Relaxed structures: TiMo2Si2C5

In TiMo2Si2C5, every Mo atom was replaced by V or W. Each began in the structure of TiMo2Si2C5, and the atoms and the lattice relaxed within its symmetry.

TiMo2Si2C5 (R3m), relaxed in MS2 (VASP):
{"group": "R3m", "cell": {"a": 3.159, "c": 40.853}, "sites": [["C", "3a", 0, 0, 0.1363], ["C", "3a", 0, 0, 0.3987], ["C", "3a", 0, 0, 0.6005], ["C", "3a", 0, 0, 0.8735], ["C", "3a", 0, 0, 0.9946], ["Mo", "3a", 0, 0, 0.1844], ["Mo", "3a", 0, 0, 0.4469], ["Si", "3a", 0, 0, 0.6481], ["Si", "3a", 0, 0, 0.9202], ["Ti", "3a", 0, 0, 0.0466]]}

TiMo2Si2C5 (R3m), relaxed in vdW-DF2 (SIESTA):
{"group": "R3m", "cell": {"a": 3.248, "c": 41.802}, "sites": [["C", "3a", 0, 0, 0.136], ["C", "3a", 0, 0, 0.3985], ["C", "3a", 0, 0, 0.6006], ["C", "3a", 0, 0, 0.8729], ["C", "3a", 0, 0, 0.9954], ["Mo", "3a", 0, 0, 0.1843], ["Mo", "3a", 0, 0, 0.4469], ["Si", "3a", 0, 0, 0.6484], ["Si", "3a", 0, 0, 0.9199], ["Ti", "3a", 0, 0, 0.0471]]}

TiV2Si2C5 (R3m), relaxed in MS2 (VASP):
{"group": "R3m", "cell": {"a": 3.155, "c": 39.404}, "sites": [["C", "3a", 0, 0, 0.004], ["C", "3a", 0, 0, 0.1302], ["C", "3a", 0, 0, 0.4005], ["C", "3a", 0, 0, 0.5984], ["C", "3a", 0, 0, 0.8661], ["Si", "3a", 0, 0, 0.0821], ["Si", "3a", 0, 0, 0.3516], ["Ti", "3a", 0, 0, 0.9506], ["V", "3a", 0, 0, 0.5497], ["V", "3a", 0, 0, 0.8166]]}

TiV2Si2C5 (R3m), relaxed in vdW-DF2 (SIESTA):
{"group": "R3m", "cell": {"a": 3.232, "c": 40.345}, "sites": [["C", "3a", 0, 0, 0.0034], ["C", "3a", 0, 0, 0.1307], ["C", "3a", 0, 0, 0.4005], ["C", "3a", 0, 0, 0.5985], ["C", "3a", 0, 0, 0.8661], ["Si", "3a", 0, 0, 0.0823], ["Si", "3a", 0, 0, 0.3514], ["Ti", "3a", 0, 0, 0.9503], ["V", "3a", 0, 0, 0.55], ["V", "3a", 0, 0, 0.8167]]}

TiW2Si2C5 (R3m), relaxed in MS2 (VASP):
{"group": "R3m", "cell": {"a": 3.156, "c": 40.988}, "sites": [["C", "3a", 0, 0, 0.0055], ["C", "3a", 0, 0, 0.1261], ["C", "3a", 0, 0, 0.3993], ["C", "3a", 0, 0, 0.6015], ["C", "3a", 0, 0, 0.864], ["Si", "3a", 0, 0, 0.0794], ["Si", "3a", 0, 0, 0.3518], ["Ti", "3a", 0, 0, 0.9535], ["W", "3a", 0, 0, 0.5533], ["W", "3a", 0, 0, 0.8156]]}

TiW2Si2C5 (R3m), relaxed in vdW-DF2 (SIESTA):
{"group": "R3m", "cell": {"a": 3.247, "c": 41.84}, "sites": [["C", "3a", 0, 0, 0.1358], ["C", "3a", 0, 0, 0.3985], ["C", "3a", 0, 0, 0.6006], ["C", "3a", 0, 0, 0.8729], ["C", "3a", 0, 0, 0.9954], ["Si", "3a", 0, 0, 0.6485], ["Si", "3a", 0, 0, 0.9201], ["Ti", "3a", 0, 0, 0.0471], ["W", "3a", 0, 0, 0.1843], ["W", "3a", 0, 0, 0.4468]]}

TiV2Si2C5 (R3m), held on the lattice of TiMo2Si2C5, spin-polarized, relaxed in PBE (Quantum ESPRESSO):
{"group": "R3m", "cell": {"a": 3.178, "c": 40.886}, "sites": [["C", "3a", 0, 0, 0.1348], ["C", "3a", 0, 0, 0.4019], ["C", "3a", 0, 0, 0.5994], ["C", "3a", 0, 0, 0.8697], ["C", "3a", 0, 0, 0.996], ["Si", "3a", 0, 0, 0.6481], ["Si", "3a", 0, 0, 0.9177], ["Ti", "3a", 0, 0, 0.0491], ["V", "3a", 0, 0, 0.1835], ["V", "3a", 0, 0, 0.4498]]}

TiV2Si2C5 (R3m), held on the lattice of TiMo2Si2C5, spin-polarized, relaxed in MS2 (VASP):
{"group": "R3m", "cell": {"a": 3.16, "c": 40.851}, "sites": [["C", "3a", 0, 0, 0.0044], ["C", "3a", 0, 0, 0.1295], ["C", "3a", 0, 0, 0.4005], ["C", "3a", 0, 0, 0.5982], ["C", "3a", 0, 0, 0.8651], ["Si", "3a", 0, 0, 0.082], ["Si", "3a", 0, 0, 0.3522], ["Ti", "3a", 0, 0, 0.9513], ["V", "3a", 0, 0, 0.5503], ["V", "3a", 0, 0, 0.8163]]}

TiV2Si2C5 (R3m), held on the lattice of TiMo2Si2C5, spin-polarized, relaxed in vdW-DF2 (SIESTA):
{"group": "R3m", "cell": {"a": 3.248, "c": 41.808}, "sites": [["C", "3a", 0, 0, 0.1347], ["C", "3a", 0, 0, 0.4016], ["C", "3a", 0, 0, 0.5994], ["C", "3a", 0, 0, 0.8697], ["C", "3a", 0, 0, 0.9963], ["Si", "3a", 0, 0, 0.6483], ["Si", "3a", 0, 0, 0.9177], ["Ti", "3a", 0, 0, 0.0492], ["V", "3a", 0, 0, 0.1835], ["V", "3a", 0, 0, 0.4497]]}
